Relaxed structures: Ba2ScPd4Sb3

The amount of Bi in Ba2ScPd4Sb3 was varied, by putting it in place of one Sb atom (5-fold site) in cells of 50 and 20 atoms. In each cell the atoms and the lattice relaxed.

Ba2ScPd4Sb3 (P-4m2), relaxed in HSE06:
{"group": "P-4m2", "cell": {"a": 4.648, "c": 11.135}, "sites": [["Ba", "2g", 0, 0.5, 0.7353], ["Pd", "1c", 0.5, 0.5, 0.5], ["Pd", "1d", 0, 0, 0.5], ["Pd", "2g", 0, 0.5, 0.1309], ["Sb", "1b", 0.5, 0.5, 0], ["Sb", "2g", 0, 0.5, 0.3761], ["Sc", "1a", 0, 0, 0]]}

Ba2ScPd4Sb3 (P-4m2), relaxed in HSEsol:
{"group": "P-4m2", "cell": {"a": 4.604, "c": 10.979}, "sites": [["Ba", "2g", 0, 0.5, 0.7363], ["Pd", "1c", 0.5, 0.5, 0.5], ["Pd", "1d", 0, 0, 0.5], ["Pd", "2g", 0, 0.5, 0.1307], ["Sb", "1b", 0.5, 0.5, 0], ["Sb", "2g", 0, 0.5, 0.3759], ["Sc", "1a", 0, 0, 0]]}

Bi substituting for Sb (5-fold site) in Ba2ScPd4Sb3 (P-4m2), 6.67% Bi, relaxed in r2SCAN:
50
Lattice="-9.3488 4.677 0 -4.6699 -9.345 0 0 0 11.1351" pbc="T T T"
Sc -4.674 -9.336 0.008
Sb -7.006 -7.006 0.005
Sc -9.345 -4.67 0
Sc -4.667 -4.681 0.008
Sb -11.684 -2.334 0.005
Sb -7.002 -2.337 0.007
Sb -2.336 -2.336 0.003
Sc -9.352 0.006 0.003
Sc -4.668 -0.001 0.003
Sb -7.018 2.342 0.007
Pd -11.685 -4.669 1.45
Pd -7.005 -4.67 1.45
Pd -7.01 0.003 1.448
Pd -11.68 0.004 1.451
Pd -2.34 0.002 1.451
Ba -9.326 -2.337 2.913
Ba -4.666 -2.316 2.919
Ba -9.354 2.322 2.919
Ba -4.695 2.343 2.913
Ba -4.671 -7.008 2.959
Sb -11.688 -4.673 4.183
Sb -7.002 -4.667 4.183
Sb -11.682 -0.007 4.189
Sb -7.01 0.003 4.19
Sb -2.338 0.012 4.189
Pd -7.251 -6.994 5.497
Pd -4.665 -4.455 5.497
Pd -11.439 -2.346 5.497
Pd -9.356 4.46 5.497
Pd -9.345 -4.67 5.582
Pd -6.948 -2.339 5.585
Pd -2.336 -2.336 5.585
Pd -9.354 -0.046 5.582
Pd -4.667 0.052 5.582
Pd -7.073 2.345 5.585
Bi -4.671 -7.008 6.815
Sb -9.261 -2.35 6.997
Sb -4.653 -2.265 6.996
Sb -9.367 2.27 6.996
Sb -4.759 2.355 6.997
Ba -6.983 -4.695 8.197
Ba -2.349 -4.703 8.192
Ba -11.707 -4.645 8.197
Ba -7.01 0.003 8.241
Ba -2.322 0.031 8.192
Pd -9.349 -7 9.709
Pd -4.671 -7.008 9.7
Pd -9.342 -2.34 9.709
Pd -4.669 -2.336 9.707
Pd -9.352 2.342 9.707

Bi substituting for Sb (5-fold site) in Ba2ScPd4Sb3 (P-4m2), 6.67% Bi, relaxed in PBEsol:
50
Lattice="-9.2522 4.6285 0 -4.6202 -9.2452 0 0 0 10.9832" pbc="T T T"
Sc -4.624 -9.228 0.007
Sb -6.927 -6.93 0.003
Sc -9.247 -4.619 0.004
Sc -4.619 -4.638 0.007
Sb -11.568 -2.309 0.003
Sb -6.93 -2.316 0.009
Sb -2.311 -2.311 0.005
Sc -9.259 0.006 0.005
Sc -4.615 0.001 0.005
Sb -6.945 2.323 0.009
Pd -11.565 -4.615 1.439
Pd -6.929 -4.623 1.439
Pd -11.562 0.002 1.437
Pd -6.937 0.004 1.421
Pd -2.313 0.005 1.437
Ba -9.264 -6.921 2.855
Ba -4.621 -6.933 2.912
Ba -9.231 -2.317 2.855
Ba -4.614 -2.294 2.859
Ba -9.261 2.301 2.859
Sb -11.571 -4.63 4.13
Sb -6.924 -4.608 4.13
Sb -11.552 -0.004 4.129
Sb -6.937 0.004 4.108
Sb -2.323 0.012 4.129
Pd -7.194 -6.918 5.421
Pd -4.604 -4.39 5.425
Pd -11.301 -2.32 5.421
Pd -9.271 4.398 5.425
Pd -9.247 -4.619 5.507
Pd -6.861 -2.292 5.507
Pd -2.311 -2.311 5.509
Pd -9.238 -0.053 5.503
Pd -4.637 0.06 5.503
Pd -7.013 2.299 5.507
Bi -4.621 -6.933 6.69
Sb -9.145 -2.329 6.913
Sb -4.598 -2.225 6.917
Sb -9.277 2.232 6.917
Sb -4.73 2.336 6.913
Ba -11.59 -4.588 8.096
Ba -6.905 -4.65 8.096
Ba -11.579 -0.032 8.093
Ba -2.295 0.039 8.093
Ba -6.937 0.004 8.157
Pd -4.621 -6.933 9.538
Pd -9.249 -6.922 9.579
Pd -9.246 -2.316 9.579
Pd -4.619 -2.312 9.58
Pd -9.256 2.32 9.58

Bi substituting for Sb (5-fold site) in Ba2ScPd4Sb3 (P-4m2), 6.67% Bi, relaxed in HSE06:
50
Lattice="-9.3548 4.6773 0 -4.6763 -9.3522 0 0 0 11.0573" pbc="T T T"
Sb -7.017 -7.014 0.003
Sc -9.354 -4.675 0.001
Sc -4.67 -4.675 0.008
Sb -11.691 -2.337 0.003
Sb -7.008 -2.334 0.008
Sb -2.338 -2.338 0.003
Sc -9.354 0.006 0.003
Sc -4.677 -0.004 0.003
Sc -0.007 -0.001 0.008
Sb -7.023 2.336 0.008
Pd -11.694 -4.677 1.431
Pd -7.013 -4.674 1.431
Pd -11.688 0.002 1.439
Pd -2.344 -0.001 1.439
Pd -7.016 0.001 1.45
Ba -4.676 -7.014 2.937
Ba -9.332 -2.333 2.911
Ba -4.675 -2.316 2.923
Ba -9.357 2.317 2.923
Ba -4.7 2.334 2.911
Sb -11.692 -4.671 4.155
Sb -7.016 -4.68 4.155
Sb -2.35 -4.691 4.175
Sb -7.016 0.001 4.202
Sb -2.327 0.015 4.175
Pd -7.227 -6.997 5.466
Pd -9.354 -4.675 5.539
Pd -4.692 -4.495 5.462
Pd -11.481 -2.354 5.466
Pd -6.968 -2.369 5.545
Pd -2.338 -2.338 5.542
Pd -9.386 -0.038 5.544
Pd -4.646 0.039 5.544
Pd -7.064 2.37 5.545
Pd -9.34 4.496 5.462
Bi -4.676 -7.014 6.774
Sb -9.283 -2.349 6.926
Sb -4.661 -2.281 6.92
Sb -9.371 2.283 6.92
Sb -4.749 2.35 6.926
Ba -11.711 -4.659 8.132
Ba -6.997 -4.692 8.132
Ba -11.702 -0.02 8.122
Ba -2.33 0.022 8.122
Ba -7.016 0.001 8.153
Pd -4.676 -7.014 9.649
Pd -9.349 -2.341 9.64
Pd -4.674 -2.337 9.633
Pd -9.358 2.339 9.633
Pd -4.683 2.342 9.64

Bi substituting for Sb (5-fold site) in Ba2ScPd4Sb3 (P-4m2), 6.67% Bi, relaxed in HSEsol:
50
Lattice="-9.2661 4.6316 0 -4.6321 -9.2612 0 0 0 10.8994" pbc="T T T"
Sb -6.948 -6.946 0.001
Sc -9.265 -4.63 0.002
Sc -4.626 -4.634 0.007
Sb -11.583 -2.314 0.001
Sb -6.942 -2.312 0.009
Sb -2.316 -2.315 0.003
Sc -9.267 0.005 0.004
Sc -4.632 -0.004 0.004
Sc -0.007 0.003 0.007
Sb -6.957 2.314 0.009
Pd -11.584 -4.63 1.41
Pd -6.946 -4.63 1.41
Pd -11.578 0.001 1.418
Pd -6.949 0.001 1.43
Pd -2.32 0 1.418
Ba -4.632 -6.946 2.886
Ba -9.244 -2.309 2.856
Ba -4.63 -2.294 2.868
Ba -9.269 2.295 2.868
Ba -4.654 2.31 2.856
Sb -11.579 -4.627 4.093
Sb -6.951 -4.633 4.093
Sb -2.328 -4.644 4.113
Sb -6.949 0.001 4.142
Sb -2.304 0.013 4.113
Pd -7.166 -6.928 5.387
Pd -4.649 -4.447 5.385
Pd -11.365 -2.332 5.387
Pd -9.25 4.448 5.385
Pd -9.265 -4.63 5.459
Pd -6.894 -2.345 5.465
Pd -2.316 -2.315 5.462
Pd -9.295 -0.04 5.465
Pd -4.603 0.042 5.465
Pd -7.005 2.346 5.465
Bi -4.632 -6.946 6.664
Sb -9.186 -2.328 6.831
Sb -4.613 -2.254 6.828
Sb -9.286 2.255 6.828
Sb -4.712 2.329 6.831
Ba -6.927 -4.65 8.027
Ba -11.603 -4.61 8.027
Ba -11.594 -0.025 8.018
Ba -2.305 0.027 8.018
Ba -6.949 0.001 8.053
Pd -9.27 -6.941 9.506
Pd -4.632 -6.946 9.498
Pd -9.26 -2.319 9.506
Pd -4.629 -2.315 9.5
Pd -9.269 2.316 9.5

Bi substituting for Sb (5-fold site) in Ba2ScPd4Sb3 (P-4m2), 16.7% Bi, relaxed in r2SCAN:
20
Lattice="-4.6882 -4.6869 0 4.6882 -4.6869 0 0 4.6869 11.1359" pbc="T T T"
Sb -2.336 -7.03 0.012
Sb 2.336 -7.03 0.012
Sc 0 -4.692 0.014
Sc 0 0.005 0.014
Pd -2.344 -4.687 1.45
Pd 2.344 -4.687 1.45
Ba 0 -2.343 2.889
Ba 0 -7.03 2.964
Sb -2.344 -4.687 4.179
Sb 2.344 -4.687 4.179
Pd 0 -4.551 5.522
Pd -2.195 -2.343 5.528
Pd 2.195 -2.343 5.528
Pd 0 -0.135 5.522
Bi 0 2.343 6.902
Sb 0 -2.343 7.04
Ba -2.344 0 8.204
Ba 2.344 0 8.204
Pd 0 -2.343 9.726
Pd 0 2.343 9.748

Bi substituting for Sb (5-fold site) in Ba2ScPd4Sb3 (P-4m2), 16.7% Bi, relaxed in PBEsol:
20
Lattice="-4.6391 -4.6367 0 4.6391 -4.6367 0 0 4.6367 10.9871" pbc="T T T"
Sc 0 -4.638 0.015
Sb -2.324 -2.318 0.012
Sb 2.324 -2.318 0.012
Sc 0 0.001 0.015
Pd -2.32 -4.637 1.433
Pd 2.32 -4.637 1.433
Ba 0 -2.318 2.833
Ba 0 -6.955 2.907
Sb -2.32 -4.637 4.117
Sb 2.32 -4.637 4.117
Pd 0 -4.506 5.449
Pd 0 -0.13 5.449
Pd -2.174 -2.318 5.454
Pd 2.174 -2.318 5.454
Bi 0 2.318 6.804
Sb 0 -2.318 6.958
Ba -2.32 0 8.113
Ba 2.32 0 8.113
Pd 0 -2.318 9.603
Pd 0 2.318 9.605

Bi substituting for Sb (5-fold site) in Ba2ScPd4Sb3 (P-4m2), 16.7% Bi, relaxed in HSE06:
20
Lattice="-4.6896 -4.6895 0 4.6896 -4.6895 0 0 4.6895 11.0707" pbc="T T T"
Sb -2.336 -7.034 0.012
Sb 2.336 -7.034 0.012
Sc 0 -4.696 0.013
Sc 0 0.006 0.013
Pd -2.345 -4.69 1.442
Pd 2.345 -4.69 1.442
Ba 0 -2.345 2.89
Ba 0 -7.034 2.957
Sb -2.345 -4.69 4.171
Sb 2.345 -4.69 4.171
Pd 0 -4.549 5.487
Pd -2.194 -2.345 5.497
Pd 2.194 -2.345 5.497
Pd 0 -0.14 5.487
Bi 0 2.345 6.845
Sb 0 -2.345 6.988
Ba -2.345 0 8.139
Ba 2.345 0 8.139
Pd 0 -2.345 9.669
Pd 0 2.345 9.693

Bi substituting for Sb (5-fold site) in Ba2ScPd4Sb3 (P-4m2), 16.7% Bi, relaxed in HSEsol:
20
Lattice="-4.6448 -4.6438 0 4.6448 -4.6438 0 0 4.6438 10.916" pbc="T T T"
Sb -2.316 -6.966 0.012
Sb 2.316 -6.966 0.012
Sc 0 -4.646 0.014
Sc 0 0.002 0.014
Pd -2.322 -4.644 1.42
Pd 2.322 -4.644 1.42
Ba 0 -2.322 2.841
Ba 0 -6.966 2.904
Sb -2.322 -4.644 4.111
Sb 2.322 -4.644 4.111
Pd 0 -4.504 5.412
Pd -2.171 -2.322 5.42
Pd 2.171 -2.322 5.42
Pd 0 -0.139 5.412
Bi 0 2.322 6.744
Sb 0 -2.322 6.9
Ba -2.322 0 8.035
Ba 2.322 0 8.035
Pd 0 -2.322 9.542
Pd 0 2.322 9.548
